Crystal record: Ga3AlBAs5 (R3m)

This crystal was derived from Ga3AlBN5 (R3m; itself made from GaN by substitution) by replacing N by As.

Method
Structure relaxed by r2SCAN in the program VASP. Also run on that structure: the hybrid HSE06 (VASP). Relaxed separately: PBEsol (VASP).

Computing times, on virtual CPUs of a shared Intel Xeon server
Method | k-points | One run
r2SCAN (VASP) | 8×8×8 | 3.6 min on 6 CPUs
PBEsol (VASP) | 8×8×8 | 3 min on 2 CPUs
HSE06 (VASP) | 8×8×8 | 2.6 h on 16 CPUs
One run is the wall time to compute the 10-atom cell from scratch, at fixed geometry with those k-points, plus any analysis of its bands, orbitals and charges, which differs between methods. HSE06 (VASP) takes its exact exchange from every second k-point along each axis.

Structure
The crystal is trigonal (R3m). Its primitive cell in JSON:
{"lattice_angstrom": [[1.9487, 3.3752, 0.0], [-1.9487, 3.3752, 0.0], [0.0, -2.2501, 15.9739]], "species": ["B", "As", "As", "As", "As", "As", "Al", "Ga", "Ga", "Ga"], "fractional": [[0.2016, 0.2016, 0.6047], [0.6471, 0.6471, 0.9414], [0.2447, 0.2447, 0.7342], [0.8548, 0.8548, 0.5645], [0.4522, 0.4522, 0.3567], [0.0497, 0.0497, 0.149], [0.9986, 0.9986, 0.9958], [0.5962, 0.5962, 0.7886], [0.8037, 0.8037, 0.411], [0.4013, 0.4013, 0.204]]}

Al has 4 As at 2.41 to 2.45 Å; Ga has 4 As at 2.41 to 2.45 Å; B has 4 As at 2.07 to 2.34 Å.

Properties
Band gap (eV): r2SCAN gives 0.29, HSE06 gives 0.81, PBEsol gives 0.06
Formation energy (eV/atom): r2SCAN gives −0.293, PBEsol gives −0.154
Volume per atom (Å³): r2SCAN gives 21.01, PBEsol gives 20.92

The r2SCAN gap is so narrow that the bands may be crossed or inverted.

Stability
At 0 K, the machine-learned potential PET-OMAD-S finds no imaginary vibration in a supercell of 40 atoms.